Relaxed structures: LiAsO3

Films of LiAsO3 with (11-20) faces were cut to different thicknesses. Each has the bulk's composition, and bare surfaces. The in-plane lattice was held at the bulk's, and all atoms relaxed.

LiAsO3 (R-3), relaxed in LDA (Quantum ESPRESSO):
{"group": "R-3", "cell": {"a": 4.822, "c": 13.901}, "sites": [["As", "6c", 0, 0, 0.3396], ["Li", "6c", 0, 0, 0.1348], ["O", "18f", 0.01, 0.6349, 0.9251]]}

The (11-20) surface of LiAsO3 (R-3), 4.8 Å film, relaxed in LDA (Quantum ESPRESSO):
20
Lattice="7.2442 0.0086 0 -0.8308 5.3418 0 0 0 17.2533" pbc="T T F"
O 4.511 3.921 6.128
Li 2.697 3.593 6.601
O 7.113 0.686 6.906
O 2.065 5.3 6.9
As 5.474 4.36 7.4
As 1.434 0.318 7.652
O -0.09 3.919 7.742
O 2.013 2.143 7.829
Li 4.106 1.106 7.89
O 4.976 2.795 8.525
O 4.644 5.231 8.729
O 1.194 0.532 9.425
Li 6.345 1.578 9.363
O 2.466 4.098 9.511
As 1.772 2.358 9.601
As 4.146 3.665 9.854
O 3.338 1.998 10.347
O 0.311 2.717 10.353
Li -0.321 4.424 10.652
O 5.109 4.105 11.126

The (11-20) surface of LiAsO3 (R-3), 7.2 Å film, relaxed in LDA (Quantum ESPRESSO):
30
Lattice="7.2442 0.0086 0 -0.8308 5.3418 0 0 0 19.6558" pbc="T T F"
O 5.074 3.162 6.178
O 2.327 1.424 6.405
O 0.174 4.416 6.869
Li 4.147 1.676 7.016
Li 2.001 3.443 7.066
As 5.623 4.214 7.341
As 1.228 0.772 7.509
O 6.628 0.706 7.588
O 3.814 4.42 8.124
O 1.275 2.382 8.492
O 5.952 3.53 8.951
O 1.895 0.107 9.055
O 3.881 1.907 9.149
As 4.199 3.656 9.714
Li 5.953 1.551 9.761
As 2.214 1.694 9.942
Li 0.461 3.799 9.894
O 2.532 3.443 10.507
O 4.518 5.243 10.601
O 0.461 1.82 10.705
O 5.138 2.969 11.163
O 2.599 0.93 11.531
O -0.214 4.644 12.068
As 5.185 4.578 12.147
As 0.791 1.136 12.314
Li 4.412 1.907 12.59
Li 2.266 3.674 12.64
O 6.239 0.935 12.787
O 4.087 3.926 13.25
O 1.339 2.188 13.478

The (11-20) surface of LiAsO3 (R-3), 9.6 Å film, relaxed in LDA (Quantum ESPRESSO):
40
Lattice="7.2442 0.0086 0 -0.8308 5.3418 0 0 0 22.0582" pbc="T T F"
O 2.228 1.423 6.308
O 4.949 3.189 6.258
O 0.073 4.403 6.84
Li 1.775 3.366 6.852
Li 4.052 1.705 7.052
As 5.537 4.225 7.42
As 1.173 0.762 7.45
O 6.598 0.723 7.623
O 3.847 4.535 8.249
O 1.235 2.41 8.414
O 1.921 0.14 8.952
O 5.939 3.512 9.019
O 3.871 1.968 9.117
Li 6.001 1.466 9.739
As 2.186 1.749 9.833
As 4.199 3.683 9.805
Li 0.443 3.86 9.826
O 2.487 3.484 10.443
O 0.513 1.754 10.691
O 4.623 5.183 10.758
O 4.997 2.843 11.3
O 2.694 0.921 11.367
O -0.111 4.533 11.615
As 1.02 0.926 12.225
Li 1.933 4.157 12.232
Li 4.45 1.218 12.32
As 5.421 4.343 12.253
O 6.58 0.716 12.941
O 3.681 4.514 13.04
O 1.285 2.536 13.107
O 1.972 0.265 13.645
O 5.773 3.49 13.809
O 3.853 1.961 14.436
As 2.034 1.913 14.608
As 4.083 3.801 14.638
Li 6.399 0.979 15.006
O 2.303 3.614 15.218
Li 0.601 4.651 15.207
O 0.978 1.252 15.75
O 4.671 4.837 15.801
